Relaxed structures: Si5C4Ge

Shear strain was applied to Si5C4Ge between [100] and [010]. The strain is the decrease of the right angle between them, in hundredths of a radian. Indices refer to the conventional cell of the ordered crystal (Cm). Only the atoms relaxed in the strained cells.

Si5C4Ge (Cm), relaxed in PBE (VASP):
{"group": "Cm", "cell": {"a": 17.332, "b": 3.199, "c": 4.668, "beta": 105.42}, "sites": [["C", "2a", 0.0161, 0, 0.4809], ["C", "2a", 0.106, 0.5, 0.092], ["C", "2a", 0.1982, 0, 0.6764], ["C", "2a", 0.2795, 0, 0.5795], ["Ge", "2a", 0.0106, 0.5, 0.7321], ["Si", "2a", 0.1064, 0, 0.327], ["Si", "2a", 0.1935, 0.5, 0.9119], ["Si", "2a", 0.2937, 0.5, 0.3631], ["Si", "2a", 0.3842, 0, 0.8612], ["Si", "2a", 0.4118, 0.5, 0.2257]]}

Si5C4Ge (Cm), +2.25% shear strain between [100] and [010], relaxed in PBE (VASP):
10
Lattice="0.0359 3.1988 0 1.2408 0.014 -4.4995 -7.442 -1.683 -4.4991" pbc="T T T"
Si -4.727 1.547 -7.528
C -6.483 1.526 -6.835
C -2.04 1.575 -6.391
C -3.57 1.557 -5.955
Ge -6.909 -0.072 -5.705
Si -0.576 1.594 -5.123
Si -3.962 -0.047 -4.896
C -5.701 -0.065 -4.086
Si -0.567 -0.002 -3.484
Si -2.785 -0.039 -2.865

Si5C4Ge (Cm), +4.5% shear strain between [100] and [010], relaxed in PBE (VASP):
10
Lattice="0.0719 3.1988 0 1.2408 0.028 -4.4995 -7.4599 -1.7667 -4.4991" pbc="T T T"
Si -4.709 1.494 -7.529
C -6.464 1.453 -6.836
C -2.023 1.55 -6.39
C -3.552 1.515 -5.956
Ge -6.911 -0.144 -5.705
Si -0.558 1.589 -5.122
Si -3.962 -0.094 -4.896
C -5.701 -0.13 -4.087
Si -0.567 -0.003 -3.484
Si -2.783 -0.077 -2.863

Si5C4Ge (Cm), +6.75% shear strain between [100] and [010], relaxed in PBE (VASP):
10
Lattice="0.1078 3.1988 0 1.2408 0.0419 -4.4995 -7.4779 -1.8503 -4.4991" pbc="T T T"
Si -4.691 1.442 -7.53
C -6.446 1.38 -6.835
C -2.005 1.526 -6.39
C -3.534 1.474 -5.957
Ge -6.913 -0.216 -5.705
Si -0.541 1.582 -5.12
Si -3.962 -0.141 -4.896
C -5.702 -0.195 -4.087
Si -0.566 -0.005 -3.484
Si -2.781 -0.115 -2.863
